Crystal record: AgMnVO5 (Pmn21)

The starting structure is that of NaV2O5 (Pmn21), with the V on one of its sites replaced by Mn, and Na replaced by Ag.

VASP relaxed the atoms and the lattice in PBE+U, with PBE PAW potentials (O, V_pv, Mn_pv, Ag), a 520 eV cutoff, Gaussian smearing of 0.05 eV, U = 3.25 eV on V d, U = 3.9 eV on Mn d and 6×4×2 k-points along the computed cell's own vectors. r2SCAN was run once at that geometry, with no U, from the same starting spins. The spins are collinear and spin–orbit coupling is left out, so no moment has an orbital part. An atom's moment is the part within a sphere round it, so the atoms' moments needn't add up to the cell's. In a test, such moments on V to Ni lay typically 0.2 to 0.4 μB from measured ordered moments. In a test, a search of spin orders like the one below ended with antiparallel spins for three in four known antiferromagnets, and with parallel ones for seven in eight ferromagnets.

Computing times, on virtual CPUs of a shared Intel Xeon server
Method | k-points | Work | Runs | Total CPU time
PBE+U (VASP) | 6×4×2 | 1 cell of 16 atoms, relaxed | 8 | 1.7 h
r2SCAN (VASP) | 6×4×2 | 1 cell of 16 atoms, fixed geometry | 1 | 30 min
A total includes any relaxation, mostly from another method's geometry, and further runs for band edges, spin states, other properties or references, whose cells and meshes can differ.

In a metal, r2SCAN tends to overstate moments. The PBE+U formation energy is against the pure elements, each relaxed by the same method but with no U on V or Mn. It includes the fitted corrections of Wang et al. (2021) that the Materials Project uses: −0.687 eV for each O, −1.700 eV for each V and −1.668 eV for each Mn. In a test on known compounds, such values lay typically 0.05 eV per atom from measured enthalpies, and over 0.18 in one case of ten. It doesn't show whether the crystal is stable against other compounds.

The crystal is orthorhombic (Pmn21). Its 16-atom cell in extended XYZ format, in Å:
16
Lattice="3.6407 0 0 0 5.2772 0 0 0 11.6264" pbc="T T T"
O 0 2.893 11.598
O 1.82 2.385 5.785
O 1.82 2.894 9.575
O 1.82 2.146 2.144
O 0 3.131 7.958
O 0 2.383 3.761
O 0 0.768 9.823
O 0 0.053 1.164
O 1.82 5.224 6.977
O 1.82 4.509 4.009
V 1.82 2.885 4.054
V 0 2.392 9.867
Mn 0 1.712 1.876
Mn 1.82 3.565 7.689
Ag 1.82 4.31 0.456
Ag 0 0.967 6.269

Spin moments in μB, in the same order of atoms:
PBE+U: −0.08 −0.08 −0.04 −0.07 −0.07 −0.04 −0.01 −0.31 −0.31 −0.01 0.03 0.03 3.72 3.72 −0.27 −0.27
r2SCAN: −0.05 −0.05 −0.03 −0.02 −0.02 −0.03 0.00 −0.24 −0.24 0.00 0.03 0.03 3.44 3.44 −0.24 −0.24

Property | Method and value
Net spin moment of the 16-atom cell | PBE+U gives 6.07 μB, r2SCAN gives 6.00 μB
Formation energy | PBE+U gives −1.664 eV/atom
Volume | PBE+U gives 13.96 Å³ per atom

In PBE+U the state given has parallel spins, and no gap or one of under 0.1 eV. Its spins started with sizes of 3 μB on V and 5 μB on Mn. The crystal was first relaxed from a start with parallel spins, and one other pattern of signs was then tried at that geometry. The first state is the one given. The other had antiparallel spins that cancel, and lay 2 meV per atom of Mn above it. So small a difference leaves the true order open. The relaxation kept the symmetry of the atoms and their starting spins. Any distortions of under 0.02 Å were then averaged out.